Relaxed structures: MgGeAs2

In MgGeAs2, one Mg atom in 10 was replaced by Be or Ag. All runs used one cell of 40 atoms, in which the atoms and the lattice relaxed.

Be substituting for Mg in MgGeAs2 (I-42d), 1 in 10, relaxed in r2SCAN (VASP):
{"group": "I-4", "cell": {"a": 13.157, "c": 11.156}, "sites": [["As", "8g", 0.0387, 0.8543, 0.8735], ["As", "8g", 0.0412, 0.3561, 0.636], ["As", "8g", 0.0538, 0.3577, 0.1268], ["As", "8g", 0.065, 0.8453, 0.379], ["As", "8g", 0.2429, 0.2552, 0.8767], ["Be", "2d", 0, 0.5, 0.75], ["Ge", "2a", 0, 0, 0], ["Ge", "2c", 0, 0.5, 0.25], ["Ge", "8g", 0.0994, 0.6957, 0.5031], ["Ge", "8g", 0.1014, 0.2062, 0.7499], ["Mg", "2b", 0, 0, 0.5], ["Mg", "8g", 0.0964, 0.1969, 0.2525], ["Mg", "8g", 0.0991, 0.6983, 0.9965]]}

Be substituting for Mg in MgGeAs2 (I-42d), 1 in 10, relaxed in PBEsol (VASP):
{"group": "I-4", "cell": {"a": 13.174, "c": 11.116}, "sites": [["As", "8g", 0.0381, 0.8542, 0.8733], ["As", "8g", 0.0407, 0.3575, 0.6369], ["As", "8g", 0.0537, 0.3574, 0.1272], ["As", "8g", 0.0661, 0.8453, 0.3798], ["As", "8g", 0.2435, 0.2555, 0.8766], ["Be", "2d", 0, 0.5, 0.75], ["Ge", "2a", 0, 0, 0], ["Ge", "2c", 0, 0.5, 0.25], ["Ge", "8g", 0.0993, 0.6952, 0.5035], ["Ge", "8g", 0.1018, 0.2072, 0.7495], ["Mg", "2b", 0, 0, 0.5], ["Mg", "8g", 0.0955, 0.196, 0.2529], ["Mg", "8g", 0.0993, 0.6981, 0.9962]]}

Ag substituting for Mg in MgGeAs2 (I-42d), 1 in 10, relaxed in r2SCAN (VASP):
{"group": "I-4", "cell": {"a": 13.355, "c": 11.012}, "sites": [["Ag", "2d", 0, 0.5, 0.75], ["As", "8g", 0.04, 0.8556, 0.8745], ["As", "8g", 0.045, 0.3404, 0.631], ["As", "8g", 0.0553, 0.3606, 0.1239], ["As", "8g", 0.0581, 0.8438, 0.3762], ["As", "8g", 0.2406, 0.2533, 0.8767], ["Ge", "2a", 0, 0, 0], ["Ge", "2c", 0, 0.5, 0.25], ["Ge", "8g", 0.0993, 0.6997, 0.5026], ["Ge", "8g", 0.1011, 0.198, 0.7502], ["Mg", "2b", 0, 0, 0.5], ["Mg", "8g", 0.0981, 0.6984, 0.9963], ["Mg", "8g", 0.1007, 0.2012, 0.2496]]}

Ag substituting for Mg in MgGeAs2 (I-42d), 1 in 10, relaxed in PBEsol (VASP):
{"group": "I-4", "cell": {"a": 13.37, "c": 10.968}, "sites": [["Ag", "2d", 0, 0.5, 0.75], ["As", "8g", 0.0398, 0.8553, 0.8745], ["As", "8g", 0.0445, 0.3423, 0.6318], ["As", "8g", 0.0554, 0.3605, 0.1243], ["As", "8g", 0.0587, 0.844, 0.3763], ["As", "8g", 0.2405, 0.2536, 0.8769], ["Ge", "2a", 0, 0, 0], ["Ge", "2c", 0, 0.5, 0.25], ["Ge", "8g", 0.099, 0.6993, 0.5025], ["Ge", "8g", 0.1011, 0.1988, 0.7499], ["Mg", "2b", 0, 0, 0.5], ["Mg", "8g", 0.0982, 0.6982, 0.9966], ["Mg", "8g", 0.1006, 0.2008, 0.2499]]}
